Trigonal Ni3PdInBi from first principles

Ni3PdInBi was built from Ni3AuInBi (P3m1; itself made from Ni2In by substitution) by replacing Au by Pd.

We optimised the atoms and lattice with plane-wave PBEsol in VASP, keeping the symmetry.

Computing times, on virtual CPUs of a shared server
Method | k-points | One run
PBEsol (VASP) | 9×9×6 | 85 s on 1 CPU
LAK (VASP) | 9×9×6 | 5.9 min on 2 CPUs
One run is the wall time to compute the 6-atom cell from scratch, at fixed geometry with those k-points, plus any analysis of its bands, orbitals and charges, which differs between methods.

The properties listed below are for a state with no moment on Ni. The plasma energy is the unscreened one, from the bands' slopes on the Fermi surface, which was sampled on a fine grid of its own, and not on the k-mesh. It is not the plasmon's energy, which is shifted by transitions between bands. Among metals that have been measured, Drude fits to optical data mostly come within 10% of such values for simple and noble metals. They are up to about 40% lower for transition metals and their compounds, and lower still for strongly correlated ones. The mean over directions is a root mean square. Spin-orbit coupling can matter with Bi: in tests on metals with 5d elements, it lowered the plasma energy by 5% typically and 17% at most. The product ρλ of resistivity and mean free path follows from the Fermi surface alone, which was sampled on a fine grid of its own, and not on the k-mesh. It assumes one mean free path λ for all electrons, and gives neither ρ nor λ by itself. The smaller it is, the less resistivity a thin film's or wire's surfaces add. As a guide to real films it is rough: among metals that have been measured, fits to resistivity against thickness match it for some, and are larger for most, at times tenfold. The mean over directions is a harmonic one, and can be far from the value in any one direction: here the values in the basal plane and along c differ by a factor of up to 1.9. Spin-orbit coupling can matter with Bi: in tests on W and Pt, it raised ρλ by 10 to 25%.

The crystal is trigonal (P3m1). Its primitive cell in POSCAR format:
Ni3PdInBi
1.0
4.3631 0 0
-2.1816 3.7786 0
0 0 5.3765
Ni In Pd Bi
3 1 1 1
Direct
0 0 0.5005
0.6667 0.3333 0.7691
0.3333 0.6667 0.2319
0.3333 0.6667 0.7325
0 0 0.9893
0.6667 0.3333 0.2767

Property | PBEsol
Formation energy (eV/atom) | −0.068
Volume per atom (Å³) | 14.77
Drude plasma energy (mean over directions), in eV | 4.52
Resistivity times mean free path, ρλ (mean over directions), in 10⁻¹⁶ Ω m² | 10.4

It has no band gap in PBEsol, and the states at the Fermi level are mainly Ni d.